Relaxed structures: AlB3N4

In AlB3N4, every Al atom was replaced by Sc or In. Each began in the structure of AlB3N4, and the atoms and the lattice relaxed within its symmetry.

AlB3N4 (Imm2), unstable to distortion according to a learned potential, relaxed in PBE+D3(BJ) (VASP):
{"group": "Imm2", "cell": {"a": 2.629, "b": 27.201, "c": 4.486}, "sites": [["Al", "4d", 0, 0.3694, 0.8425], ["B", "2a", 0, 0, 0.1326], ["B", "2b", 0, 0.5, 0.1359], ["B", "4d", 0, 0.1199, 0.8458], ["B", "4d", 0, 0.2486, 0.1929], ["N", "2a", 0, 0, 0.801], ["N", "2b", 0, 0.5, 0.7996], ["N", "4d", 0, 0.1454, 0.1184], ["N", "4d", 0, 0.2517, 0.8596], ["N", "4d", 0, 0.3921, 0.2063]]}

ScB3N4 (Imm2), relaxed in PBE+D3(BJ) (VASP):
{"group": "Imm2", "cell": {"a": 2.638, "b": 25.789, "c": 4.38}, "sites": [["B", "2a", 0, 0, 0.1722], ["B", "2b", 0, 0.5, 0.1729], ["B", "4d", 0, 0.1279, 0.9038], ["B", "4d", 0, 0.2298, 0.0351], ["N", "2a", 0, 0, 0.8376], ["N", "2b", 0, 0.5, 0.8367], ["N", "4d", 0, 0.1726, 0.1249], ["N", "4d", 0, 0.2412, 0.6777], ["N", "4d", 0, 0.3863, 0.2771], ["Sc", "4d", 0, 0.324, 0.9716]]}

InB3N4 (Imm2), unstable to distortion according to a learned potential, relaxed in PBE+D3(BJ) (VASP):
{"group": "Imm2", "cell": {"a": 2.58, "b": 32.797, "c": 4.367}, "sites": [["B", "2a", 0, 0, 0.8805], ["B", "2b", 0, 0.5, 0.8799], ["B", "4d", 0, 0.25, 0.871], ["B", "4d", 0, 0.4041, 0.1195], ["In", "4d", 0, 0.1461, 0.0367], ["N", "2a", 0, 0, 0.2156], ["N", "2b", 0, 0.5, 0.2144], ["N", "4d", 0, 0.0857, 0.7497], ["N", "4d", 0, 0.2494, 0.2056], ["N", "4d", 0, 0.3681, 0.9223]]}

ScB3N4 (Imm2), held on the lattice of AlB3N4, relaxed in PBE+D3(BJ) (VASP):
{"group": "Imm2", "cell": {"a": 2.629, "b": 27.199, "c": 4.486}, "sites": [["B", "2a", 0, 0, 0.788], ["B", "2b", 0, 0.5, 0.7762], ["B", "4d", 0, 0.1197, 0.1158], ["B", "4d", 0, 0.2499, 0.9574], ["N", "2a", 0, 0, 0.1137], ["N", "2b", 0, 0.5, 0.1185], ["N", "4d", 0, 0.1465, 0.8411], ["N", "4d", 0, 0.2485, 0.2915], ["N", "4d", 0, 0.4007, 0.7175], ["Sc", "4d", 0, 0.3964, 0.1786]]}
